Computed properties of W3Sb7 (Im-3m)

This crystal was derived from Mo3Sb7 (Im-3m) by replacing Mo by W.

Structure relaxed by r2SCAN in the program VASP. Relaxed separately: PBEsol (Quantum ESPRESSO), the machine-learned potential SevenNet-0 and LDA (VASP).

Computing times, on virtual CPUs of a shared Intel Xeon server
Method | k-points | One run
r2SCAN (VASP) | 5×5×5 | not given
PBEsol (Quantum ESPRESSO) | 5×5×5 | 2.7 min on 16 CPUs
LDA (VASP) | 5×5×5 | not given
revTPSS (VASP) | 5×5×5 | not given
SevenNet-0 | n/a | under 1 s on 1 CPU
One run is the wall time to compute the 20-atom cell from scratch, at fixed geometry with those k-points, plus any analysis of its bands, orbitals and charges, which differs between methods.

The density of states is a broadened average over interpolated bands, and can be 20% or more from the value at the Fermi level itself.

The crystal is cubic (Im-3m). Its primitive cell in POSCAR format:
W3Sb7
1.0
2.7798 3.9312 6.809
2.7798 -7.8624 0
2.7798 3.9312 -6.809
W Sb
6 14
Direct
0.342 0.342 0
0 0.342 0.342
0 0.658 0.658
0.658 0 0.658
0.342 0 0.342
0.658 0.658 0
0.75 0.25 0.5
0.5 0.25 0.75
0.5 0.75 0.25
0.25 0.5 0.75
0.75 0.5 0.25
0.25 0.75 0.5
0.3227 0.3227 0.3227
0 0 0.3227
0.3227 0 0
0 0.3227 0
0.6773 0 0
0 0.6773 0
0 0 0.6773
0.6773 0.6773 0.6773

At 0 K, SevenNet-0 finds no imaginary vibration at the zone centre. In r2SCAN it is unstable against its elements.

Method | Formation energy (eV/atom) | Volume per atom (Å³) | Bulk modulus (GPa) | Density of states within 0.4 eV of E_F (states/eV per atom)
r2SCAN | 0.204 | 22.32 | n/a | 0.78
PBEsol | 0.145 | 21.83 | n/a | 0.80
SevenNet-0 | 0.119 | 22.37 | 121 | n/a
LDA | 0.125 | 21.54 | n/a | 0.80

It has no band gap in r2SCAN, and the states at the Fermi level are mainly W d and Sb p.